Relaxed structures: CaTl3

Films of CaTl3 with (311) faces were cut to different thicknesses. Each has the bulk's composition, and bare surfaces. The in-plane lattice was held at the bulk's, and all atoms relaxed.

The (311) surface of CaTl3 (Pm-3m), 4.3 Å film, relaxed in r2SCAN:
12
Lattice="6.8209 0 0 -3.4105 11.3112 0 0 0 15.8729" pbc="T T F"
Tl 1.736 2.714 6.351
Tl 5.084 2.714 6.351
Tl 3.41 8.511 6.529
Ca 0 8.219 6.731
Tl 0 5.141 7.936
Ca 3.41 5.141 7.936
Tl -1.705 10.797 7.936
Tl 1.705 10.797 7.936
Ca 0 2.064 9.142
Tl 3.41 1.772 9.344
Tl -1.736 7.569 9.522
Tl 1.736 7.569 9.522

The (311) surface of CaTl3 (Pm-3m), 4.3 Å film, relaxed in PBEsol:
12
Lattice="6.7377 0 0 -3.3688 11.1731 0 0 0 15.8729" pbc="T T F"
Tl 1.709 2.654 6.393
Tl 5.029 2.654 6.393
Tl 3.369 8.39 6.538
Ca 0 8.114 6.694
Tl 0 5.079 7.936
Ca 3.369 5.079 7.936
Tl -1.684 10.665 7.936
Tl 1.684 10.665 7.936
Ca 0 2.043 9.179
Tl 3.369 1.767 9.335
Tl -1.709 7.504 9.48
Tl 1.709 7.504 9.48

The (311) surface of CaTl3 (Pm-3m), 5.7 Å film, relaxed in r2SCAN:
16
Lattice="6.8209 0 0 -3.4105 11.3112 0 0 0 17.3094" pbc="T T F"
Ca 0 8.455 6.816
Tl 3.41 8.75 6.932
Tl 0 5.304 7.079
Tl 1.811 2.73 7.17
Tl 5.01 2.73 7.17
Ca 3.41 5.564 7.307
Tl -1.637 11.139 7.785
Tl 1.637 11.139 7.785
Tl -1.637 7.37 9.525
Tl 1.637 7.37 9.525
Ca 0 1.634 10.002
Tl 1.6 4.468 10.14
Tl 5.221 4.468 10.14
Tl 3.41 1.894 10.231
Tl 3.41 9.759 10.378
Ca 0 10.054 10.493

The (311) surface of CaTl3 (Pm-3m), 5.7 Å film, relaxed in PBEsol:
16
Lattice="6.7377 0 0 -3.3688 11.1731 0 0 0 17.3094" pbc="T T F"
Ca 0 8.373 6.801
Tl 3.369 8.641 6.951
Tl 0 5.262 7.114
Tl 1.775 2.699 7.197
Tl 4.963 2.699 7.197
Ca 3.369 5.489 7.272
Tl -1.621 11 7.823
Tl 1.621 11 7.823
Tl -1.621 7.284 9.486
Tl 1.621 7.284 9.486
Ca 0 1.621 10.037
Tl 1.594 4.411 10.112
Tl 5.144 4.411 10.112
Tl 3.369 1.849 10.195
Tl 3.369 9.642 10.358
Ca 0 9.911 10.509

The (311) surface of CaTl3 (Pm-3m), 7.2 Å film, relaxed in r2SCAN:
20
Lattice="6.8209 0 0 -3.4105 11.3112 0 0 0 18.7459" pbc="T T F"
Tl 1.755 2.775 6.503
Tl 5.066 2.775 6.503
Ca 0 8.281 6.74
Tl 3.41 8.527 6.748
Tl -1.645 11.061 7.506
Tl 1.645 11.061 7.506
Ca 3.41 5.218 8.084
Tl 0 5.17 8.399
Ca 0 2.057 9.373
Tl 3.41 2.057 9.373
Tl -1.705 7.712 9.373
Tl 1.705 7.712 9.373
Tl 3.41 10.254 10.347
Ca 0 10.207 10.662
Tl 1.765 4.364 11.24
Tl 5.056 4.364 11.24
Tl 0 6.897 11.998
Ca 3.41 7.144 12.006
Tl 1.755 1.338 12.243
Tl 5.066 1.338 12.243

The (311) surface of CaTl3 (Pm-3m), 7.2 Å film, relaxed in PBEsol:
20
Lattice="6.7377 0 0 -3.3688 11.1731 0 0 0 18.7459" pbc="T T F"
Tl 1.729 2.682 6.531
Tl 5.009 2.682 6.531
Ca 0 8.126 6.724
Tl 3.369 8.369 6.761
Tl -1.626 10.862 7.593
Tl 1.626 10.862 7.593
Ca 3.369 5.151 8.016
Tl 0 5.086 8.344
Ca 0 2.031 9.373
Tl 3.369 2.031 9.373
Tl -1.684 7.618 9.373
Tl 1.684 7.618 9.373
Tl 3.369 10.15 10.402
Ca 0 10.085 10.73
Tl 1.743 4.374 11.153
Tl 4.995 4.374 11.153
Tl 0 6.867 11.985
Ca 3.369 7.11 12.022
Tl 1.729 1.381 12.215
Tl 5.009 1.381 12.215

The (311) surface of CaTl3 (Pm-3m), 8.6 Å film, relaxed in r2SCAN:
24
Lattice="6.8209 0 0 -3.4105 11.3112 0 0 0 20.1824" pbc="T T F"
Tl 3.41 8.711 6.943
Ca 0 8.439 6.957
Tl 1.834 2.861 7.051
Tl 4.987 2.861 7.051
Tl 0 5.334 7.431
Tl -1.653 11.191 7.523
Tl 1.653 11.191 7.523
Ca 3.41 5.634 7.8
Ca 0 1.932 9.702
Tl -1.573 7.658 9.734
Tl 1.573 7.658 9.734
Tl 3.41 2.195 9.949
Tl 3.41 10.145 10.233
Tl 1.573 4.682 10.448
Tl 5.248 4.682 10.448
Ca 0 10.407 10.48
Ca 3.41 6.705 12.382
Tl 1.653 1.149 12.66
Tl 5.168 1.149 12.66
Tl 0 7.005 12.751
Tl -1.834 9.479 13.132
Tl 1.834 9.479 13.132
Tl 3.41 3.629 13.24
Ca 0 3.901 13.226

The (311) surface of CaTl3 (Pm-3m), 8.6 Å film, relaxed in PBEsol:
24
Lattice="6.7377 0 0 -3.3688 11.1731 0 0 0 20.1824" pbc="T T F"
Ca 0 8.352 6.965
Tl 3.369 8.597 7.021
Tl 1.793 2.837 7.076
Tl 4.944 2.837 7.076
Tl 0 5.299 7.512
Tl -1.637 11.059 7.582
Tl 1.637 11.059 7.582
Ca 3.369 5.549 7.814
Ca 0 1.922 9.711
Tl -1.571 7.567 9.723
Tl 1.571 7.567 9.723
Tl 3.369 2.15 9.911
Tl 3.369 10.039 10.271
Tl 1.571 4.621 10.46
Tl 5.167 4.621 10.46
Ca 0 10.267 10.471
Ca 3.369 6.64 12.369
Tl 1.637 1.13 12.601
Tl 5.101 1.13 12.601
Tl 0 6.89 12.671
Tl -1.793 9.352 13.106
Tl 1.793 9.352 13.106
Tl 3.369 3.592 13.161
Ca 0 3.837 13.218
